Relaxed structures: WO2

Sheets with different numbers of (0001) layers were taken from layered WO2, stacked as in the bulk. Each sheet stands free in vacuum, and its atoms and in-plane lattice relaxed.

A sheet of WO2 (R3m), 1 layer, relaxed in PBE+D3(BJ) (VASP):
3
Lattice="2.8319 0 0 -1.416 2.4525 0 0 0 15.4796" pbc="T T F"
O 0 1.635 6.497
W 1.416 0.818 7.74
O 0 1.635 8.982

A sheet of WO2 (R3m), 2 layers, relaxed in PBE+D3(BJ) (VASP):
6
Lattice="2.8312 0 0 -1.4156 2.4519 0 0 0 20.4802" pbc="T T F"
O 0 1.635 6.472
W 1.416 0.817 7.715
O 0 1.635 8.955
O 0 0 11.525
W 0 1.635 12.765
O 0 0 14.008

A sheet of WO2 (R3m), 4 layers, relaxed in PBE+D3(BJ) (VASP):
12
Lattice="2.8308 0 0 -1.4154 2.4515 0 0 0 30.4814" pbc="T T F"
O 0 1.634 6.439
W 1.415 0.817 7.682
O 0 1.634 8.922
O 0 0 11.484
W 0 1.634 12.724
O 0 0 13.965
O 1.415 0.817 16.515
W 0 0 17.755
O 1.415 0.817 18.996
O 0 1.634 21.561
W 1.415 0.817 22.801
O 0 1.634 24.044
